Crystal record: Rh3Cu3Sn2 (R-3m)

This crystal was derived from Ag3Cu3Al2 (R-3m; itself made from Cu3Al by substitution) by replacing Ag by Ir, then replacing Ir by Rh, then replacing Al by Sn.

How was it computed?
We optimised the atoms and lattice with plane-wave PBE in VASP, keeping the symmetry. For comparison we relaxed it with the machine-learned potential SevenNet-l3i5.

Computing times, on virtual CPUs of a shared server
Method | k-points | One run
PBE (VASP) | 9×9×9 | 3.3 min on 2 CPUs
SevenNet-l3i5 | n/a | under 1 s on 1 CPU
One run is the wall time to compute the 8-atom cell from scratch, at fixed geometry with those k-points, plus any analysis of its bands, orbitals and charges, which differs between methods.

A machine-learned potential finds that this structure, once disturbed, distorts and gains at least 77 meV per atom. The density of states is a broadened average over interpolated bands, and can be 20% or more from the value at the Fermi level itself.

What does the calculation predict?
Formation energy (eV/atom): PBE gives −0.075, SevenNet-l3i5 gives −0.162
Volume per atom (Å³): PBE gives 15.30, SevenNet-l3i5 gives 15.25
Density of states at E_F (states/eV per atom): PBE gives 0.65

It has no band gap in PBE, and the states at the Fermi level are mainly Rh d.

What is known of its stability?
At 0 K, SevenNet-l3i5 finds it unstable against strain.

Where are the atoms?
data_Rh3Cu3Sn2
_symmetry_space_group_name_H-M 'R-3m'
_symmetry_Int_Tables_number 166
_cell_length_a 4.439
_cell_length_b 4.439
_cell_length_c 21.511
_cell_angle_alpha 90
_cell_angle_beta 90
_cell_angle_gamma 120
loop_
_atom_site_label
_atom_site_fract_x
_atom_site_fract_y
_atom_site_fract_z
Sn1 0 0 0.2538
Cu1 0 0 0.5
Cu2 0 0 0.1253
Rh1 0 0 0
Rh2 0 0 0.3807